Crystal record: AgCdHgBSe4 (I-4)

This crystal was modelled from AgHg2BSe4 (I-4) by replacing 50% of the Hg by Cd in an ordered pattern.

r2SCAN: meta-GGA DFT (VASP), gave the structure
HSE06: hybrid DFT (PySCF), at the r2SCAN geometry
PBEsol: plane-wave DFT (VASP), relaxed for itself
PET-MAD-S 1.6: machine-learned potential, relaxed for itself

Computing times, on virtual CPUs of a shared Intel Xeon server
Method | k-points | One run
r2SCAN (VASP) | 6×6×6 | not given
PBEsol (VASP) | 6×6×6 | not given
revTPSS (VASP) | 6×6×6 | not given
TASK (VASP) | 6×6×6 | not given
HSE06 (PySCF) | 3×3×3 | 65 min on 1 CPU
r2SCANh (VASP) | 3×3×3 | not given
PET-MAD-S 1.6 | n/a | under 1 s on 1 CPU
One run is the wall time to compute the 8-atom cell from scratch, at fixed geometry with those k-points, plus any analysis of its bands, orbitals and charges, which differs between methods. Semilocal runs correct the energies, forces and stresses of r2SCANh (VASP) for a coarse k-mesh, and a single run's time leaves them out.

Spin-orbit coupling is left out of the properties listed below, though the crystal holds Hg.

The crystal is tetragonal, I-4 (No. 82), with a = 5.805 Å, c = 11.409 Å. Its sites are B 2c (0, 1/2, 1/4); Se 8g (0.200, 0.294, 0.1408); Ag 2a (0, 0, 0); Cd 2b (0, 0, 1/2); Hg 2d (1/2, 0, 1/4). Cd has 4 Se at 2.65 Å; Ag has 4 Se at 2.62 Å; Hg has 4 Se at 2.74 Å.

Band gap (eV): r2SCAN gives 0.35, HSE06 gives 0.71, PBEsol gives 0.05
Formation energy (eV/atom): r2SCAN gives −0.293, PBEsol gives −0.204, PET-MAD-S 1.6 gives −0.308
Volume per atom (Å³): r2SCAN gives 24.03, PBEsol gives 23.40, PET-MAD-S 1.6 gives 23.96
Bulk modulus (GPa): r2SCAN gives 61, PBEsol gives 64, PET-MAD-S 1.6 gives 59
Harmonic-mean electron mass (m_e): r2SCAN gives 0.058
Harmonic-mean hole mass (m_e): r2SCAN gives 0.14
Shear modulus (GPa): r2SCAN gives 19, PBEsol gives 19, PET-MAD-S 1.6 gives 21

In r2SCAN the gap is direct; the valence edge is mainly Se p and Ag d; the conduction edge is mainly Hg s and Se s.

At 0 K, PBEsol finds no imaginary vibration at the zone centre, though local-orbital optB88-vdW in the program SIESTA finds a vibration that is very soft or unstable.